Relaxed structures: GaAs

In GaAs, one Ga atom in 24 was replaced by Ti, Ru or W. All runs used one cell of 48 atoms, in which the atoms and the lattice relaxed.

Ti substituting for Ga in GaAs (P63mc), 1 in 24, spin-polarized, relaxed in r2SCAN:
{"group": "R3", "cell": {"a": 13.859, "c": 19.791}, "sites": [["As", "3a", 0, 0, 0.0413], ["As", "3a", 0, 0, 0.3745], ["As", "3a", 0, 0, 0.7086], ["As", "9b", 0, 0.4998, 0.3751], ["As", "9b", 0.0002, 0.6669, 0.8754], ["As", "9b", 0.0007, 0.5005, 0.709], ["As", "9b", 0.0009, 0.1663, 0.5419], ["As", "9b", 0.1629, 0.4962, 0.8764], ["As", "9b", 0.1666, 0.0008, 0.875], ["As", "9b", 0.1666, 0.8327, 0.3755], ["Ga", "3a", 0, 0, 0.499], ["Ga", "3a", 0, 0, 0.833], ["Ga", "9b", 0.0001, 0.1665, 0.6665], ["Ga", "9b", 0.0002, 0.6667, 0.6667], ["Ga", "9b", 0.0017, 0.5006, 0.4997], ["Ga", "9b", 0.1651, 0.4983, 0.0006], ["Ga", "9b", 0.1663, 0.833, 0.5], ["Ga", "9b", 0.1667, 0.0001, 0.9993], ["Ga", "9b", 0.1674, 0.3351, 0.1669], ["Ti", "3a", 0, 0, 0.1685]]}

Ti substituting for Ga in GaAs (P63mc), 1 in 24, spin-polarized, relaxed in PBEsol:
{"group": "R3", "cell": {"a": 13.844, "c": 19.756}, "sites": [["As", "3a", 0, 0, 0.041], ["As", "3a", 0, 0, 0.3752], ["As", "3a", 0, 0, 0.7093], ["As", "9b", 0, 0.1692, 0.8758], ["As", "9b", 0, 0.6668, 0.5422], ["As", "9b", 0.0002, 0.4999, 0.0419], ["As", "9b", 0.0006, 0.5005, 0.3755], ["As", "9b", 0.0007, 0.1663, 0.2085], ["As", "9b", 0.1666, 0.0008, 0.5419], ["As", "9b", 0.1667, 0.8327, 0.042], ["Ga", "3a", 0, 0, 0.1655], ["Ga", "3a", 0, 0, 0.4997], ["Ga", "9b", 0, 0.5002, 0.8333], ["Ga", "9b", 0.0003, 0.6669, 0.3334], ["Ga", "9b", 0.0018, 0.501, 0.1664], ["Ga", "9b", 0.1653, 0.4986, 0.6672], ["Ga", "9b", 0.1664, 0, 0.3332], ["Ga", "9b", 0.1667, 0.4998, 0.3331], ["Ga", "9b", 0.1673, 0.8323, 0.8333], ["Ti", "3a", 0, 0, 0.8354]]}

Ru substituting for Ga in GaAs (P63mc), 1 in 24, relaxed in r2SCAN:
{"group": "R3", "cell": {"a": 13.797, "c": 19.823}, "sites": [["As", "3a", 0, 0, 0.0417], ["As", "3a", 0, 0, 0.3769], ["As", "3a", 0, 0, 0.7085], ["As", "9b", 0.0001, 0.158, 0.2091], ["As", "9b", 0.0002, 0.5003, 0.0422], ["As", "9b", 0.0005, 0.5002, 0.7091], ["As", "9b", 0.0006, 0.6672, 0.5423], ["As", "9b", 0.0014, 0.1686, 0.8747], ["As", "9b", 0.166, 0.4982, 0.2093], ["As", "9b", 0.167, 0.3342, 0.7088], ["Ga", "3a", 0, 0, 0.5008], ["Ga", "3a", 0, 0, 0.8327], ["Ga", "9b", 0.0001, 0.1673, 0.6669], ["Ga", "9b", 0.0001, 0.4997, 0.1664], ["Ga", "9b", 0.0004, 0.1667, 0.9989], ["Ga", "9b", 0.0004, 0.6667, 0.6667], ["Ga", "9b", 0.0027, 0.5019, 0.8335], ["Ga", "9b", 0.1664, 0.0003, 0.3339], ["Ga", "9b", 0.1679, 0.8311, 0.8331], ["Ru", "3a", 0, 0, 0.1634]]}

Ru substituting for Ga in GaAs (P63mc), 1 in 24, relaxed in PBEsol:
{"group": "R3", "cell": {"a": 13.786, "c": 19.761}, "sites": [["As", "3a", 0, 0, 0.0447], ["As", "3a", 0, 0, 0.3763], ["As", "3a", 0, 0, 0.7084], ["As", "9b", 0, 0.6662, 0.2089], ["As", "9b", 0.0001, 0.5002, 0.042], ["As", "9b", 0.0003, 0.5001, 0.7087], ["As", "9b", 0.0003, 0.1584, 0.2081], ["As", "9b", 0.0011, 0.168, 0.8752], ["As", "9b", 0.1661, 0.4986, 0.2091], ["As", "9b", 0.1668, 0.334, 0.709], ["Ga", "3a", 0, 0, 0.5004], ["Ga", "3a", 0, 0, 0.8327], ["Ga", "9b", 0.0001, 0.1672, 0.6668], ["Ga", "9b", 0.0002, 0.166, 0.9996], ["Ga", "9b", 0.0005, 0.6669, 0.6668], ["Ga", "9b", 0.002, 0.5015, 0.8333], ["Ga", "9b", 0.1663, 0.3333, 0.4997], ["Ga", "9b", 0.1664, 0.0001, 0.3333], ["Ga", "9b", 0.1677, 0.8315, 0.8333], ["Ru", "3a", 0, 0, 0.1651]]}

Ru substituting for Ga in GaAs (P63mc), 1 in 24, relaxed in HSE06:
{"group": "R3", "cell": {"a": 13.83, "c": 19.88}, "sites": [["As", "3a", 0, 0, 0.0393], ["As", "3a", 0, 0, 0.3776], ["As", "3a", 0, 0, 0.7085], ["As", "9b", 0.0003, 0.5005, 0.0422], ["As", "9b", 0.0008, 0.5004, 0.7094], ["As", "9b", 0.0008, 0.6673, 0.5423], ["As", "9b", 0.0018, 0.1693, 0.8743], ["As", "9b", 0.1561, 0.0002, 0.2097], ["As", "9b", 0.1659, 0.4975, 0.2094], ["As", "9b", 0.167, 0.3343, 0.7087], ["Ga", "3a", 0, 0, 0.5014], ["Ga", "3a", 0, 0, 0.8328], ["Ga", "9b", 0.0001, 0.6672, 0], ["Ga", "9b", 0.0004, 0.1675, 0.9984], ["Ga", "9b", 0.0005, 0.4997, 0.1663], ["Ga", "9b", 0.0041, 0.5026, 0.8339], ["Ga", "9b", 0.166, 0.4994, 0.3338], ["Ga", "9b", 0.1662, 0.0005, 0.3345], ["Ga", "9b", 0.1682, 0.8304, 0.833], ["Ru", "3a", 0, 0, 0.1612]]}

W substituting for Ga in GaAs (P63mc), 1 in 24, spin-polarized, relaxed in r2SCAN:
{"group": "R3", "cell": {"a": 13.85, "c": 19.79}, "sites": [["As", "3a", 0, 0, 0.0442], ["As", "3a", 0, 0, 0.3752], ["As", "3a", 0, 0, 0.7085], ["As", "9b", 0, 0.1665, 0.2086], ["As", "9b", 0.0003, 0.5001, 0.3752], ["As", "9b", 0.0004, 0.1666, 0.5419], ["As", "9b", 0.0004, 0.5006, 0.7087], ["As", "9b", 0.0006, 0.6672, 0.5421], ["As", "9b", 0.1665, 0.0003, 0.8754], ["As", "9b", 0.1667, 0.8328, 0.3753], ["Ga", "3a", 0, 0, 0.4995], ["Ga", "3a", 0, 0, 0.8329], ["Ga", "9b", 0.0001, 0.6664, 0.3332], ["Ga", "9b", 0.0014, 0.5013, 0.4997], ["Ga", "9b", 0.166, 0.4992, 0.0005], ["Ga", "9b", 0.1665, 0.8319, 0.1664], ["Ga", "9b", 0.1665, 0, 0.6664], ["Ga", "9b", 0.1667, 0.3335, 0.4998], ["Ga", "9b", 0.1667, 0.0002, 0.9999], ["W", "3a", 0, 0, 0.169]]}

W substituting for Ga in GaAs (P63mc), 1 in 24, spin-polarized, relaxed in PBEsol:
{"group": "R3", "cell": {"a": 13.839, "c": 19.773}, "sites": [["As", "3a", 0, 0, 0.0417], ["As", "3a", 0, 0, 0.3751], ["As", "3a", 0, 0, 0.712], ["As", "9b", 0, 0.6659, 0.8756], ["As", "9b", 0.0001, 0.1661, 0.875], ["As", "9b", 0.0003, 0.1666, 0.2086], ["As", "9b", 0.0004, 0.5007, 0.3751], ["As", "9b", 0.0005, 0.5001, 0.042], ["As", "9b", 0.1664, 0.0003, 0.5422], ["As", "9b", 0.1667, 0.8328, 0.0419], ["Ga", "3a", 0, 0, 0.1659], ["Ga", "3a", 0, 0, 0.4994], ["Ga", "9b", 0.0003, 0.6663, 0.9999], ["Ga", "9b", 0.0016, 0.5018, 0.1663], ["Ga", "9b", 0.1661, 0.4994, 0.6672], ["Ga", "9b", 0.1663, 0.8314, 0.8328], ["Ga", "9b", 0.1665, 0.3335, 0.1664], ["Ga", "9b", 0.1665, 0.0001, 0.3331], ["Ga", "9b", 0.1667, 0.4998, 0.3335], ["W", "3a", 0, 0, 0.836]]}
